Tetragonal Ta2V2HfCr7Mo4 from first principles

This crystal was modelled from TaVW4Mo2 (P-4m2) by replacing 87.5% of the W by Cr in an ordered pattern, then replacing W by Hf.

How was it computed?
We optimised the atoms and lattice with plane-wave r2SCAN in VASP, keeping the symmetry. For comparison we relaxed it with PBEsol (VASP) and the machine-learned potential SevenNet-l3i5.

Computing times, on virtual CPUs of a shared Intel Xeon server
Method | k-points | One run
r2SCAN (VASP) | 6×6×6 | not given
r2SCAN (GPAW) | 6×6×6 | 14 min on 8 CPUs
PBEsol (VASP) | 6×6×6 | not given
SCAN (VASP) | 6×6×6 | not given
HLE17 (VASP) | 6×6×6 | not given
SevenNet-l3i5 | n/a | under 1 s on 1 CPU
One run is the wall time to compute the 16-atom cell from scratch, at fixed geometry with those k-points, plus any analysis of its bands, orbitals and charges, which differs between methods.

The properties listed below are for a state with no moment on Cr. The density of states is a broadened average over interpolated bands, and can be 20% or more from the value at the Fermi level itself.

Where are the atoms?
The crystal is tetragonal (I-42m). Its primitive cell in fractional coordinates:
a, b, c = 6.079, 6.079, 7.454 Å; α, β, γ = 114.07°, 114.07°, 90°
V 0.25 0.75 0.5
V 0.75 0.25 0.5
Mo 0.6308 0.1175 0.7483
Mo 0.1175 0.6308 0.7483
Mo 0.8692 0.8692 0.2517
Mo 0.3825 0.3825 0.2517
Ta 0.9998 0.9998 0.9995
Ta 0.5002 0.5002 0.0005
Cr 0 0.5 0
Cr 0.5 0 0
Cr 0.75 0.75 0.5
Cr 0.3808 0.8688 0.2496
Cr 0.8688 0.3808 0.2496
Cr 0.1192 0.1192 0.7504
Cr 0.6312 0.6312 0.7504
Hf 0.25 0.25 0.5

What does the calculation predict?
Property | Method and value
Formation energy (eV/atom) | r2SCAN gives 0.211, PBEsol gives 0.072, SevenNet-l3i5 gives −0.006
Volume per atom (Å³) | r2SCAN gives 14.06, PBEsol gives 13.81, SevenNet-l3i5 gives 14.47
Bulk modulus (GPa) | SevenNet-l3i5 gives 227
Density of states within 0.4 eV of E_F (states/eV per atom) | r2SCAN gives 0.76, PBEsol gives 0.77

It has no band gap in r2SCAN.

What is known of its stability?
At 0 K, SevenNet-l3i5 finds no imaginary vibration in a supercell of 64 atoms. In r2SCAN it is unstable against its elements.